Relaxed structures: GdPt3

In GdPt3, every Gd atom was replaced by Li, Sc or Ti. Each began in the structure of GdPt3, and the atoms and the lattice relaxed within its symmetry.

ScPt3 (Pm-3m), held on the lattice of GdPt3, relaxed in PBEsol (VASP):
{"group": "Pm-3m", "cell": {"a": 4.08}, "sites": [["Pt", "3c", 0, 0.5, 0.5], ["Sc", "1a", 0, 0, 0]]}
